Crystal record: Sb2AlAs3 (P3m1)

This crystal was derived from In2AlAs3 (P3m1; itself made from InAs by substitution) by replacing In by Sb.

PBE: plane-wave DFT (VASP), gave the structure
HSE06+D3(BJ): hybrid DFT (VASP), at the PBE geometry
PET-OMat-S: machine-learned potential, relaxed for itself
PBE+D3: plane-wave DFT (GPAW), relaxed for itself

Computing times, on virtual CPUs of a shared server
Method | k-points | One run
PBE (VASP) | 7×7×3 | not given
PBE+D3 (GPAW) | 7×7×3 | 97 s on 2 CPUs
r2SCAN (GPAW) | 7×7×3 | 3.8 min on 2 CPUs
HSE06+D3(BJ) (VASP) | 4×4×2 | not given
PET-OMat-S | n/a | under 1 s on 1 CPU
One run is the wall time to compute the 6-atom cell from scratch, at fixed geometry with those k-points, plus any analysis of its bands, orbitals and charges, which differs between methods.

The cell's proportions changed by 44% as it relaxed. A machine-learned potential finds that this structure, once disturbed, distorts and gains at least 76 meV per atom.

The crystal is trigonal (P3m1). Its primitive cell in extended XYZ format, in Å:
6
Lattice="1.9955 -3.4563 0 -3.991 0 0 0 0 -14.1173" pbc="T T T"
Al -1.995 -1.152 -6.068
As 0 0 -0.007
As 0 -2.304 -5.384
As -1.995 -1.152 -8.686
Sb 0 -2.304 -1.485
Sb 0 0 -10.134

Al has 4 As at 2.40 to 2.62 Å; Sb has 3 As at 2.72 to 2.74 Å.

Band gap (eV): PBE gives 0.00, HSE06+D3(BJ) gives 0.19, PBE+D3 gives 0.00
Formation energy (eV/atom): PBE gives −0.016, PET-OMat-S gives −0.011, PBE+D3 gives 0.024
Volume per atom (Å³): PBE gives 32.46, PET-OMat-S gives 32.16, PBE+D3 gives 29.68
Highest TO phonon at Γ (cm⁻¹): PBE gives 385, PET-OMat-S gives 375

It has no band gap in PBE.

At 0 K, PBE finds a vibration that is very soft or unstable.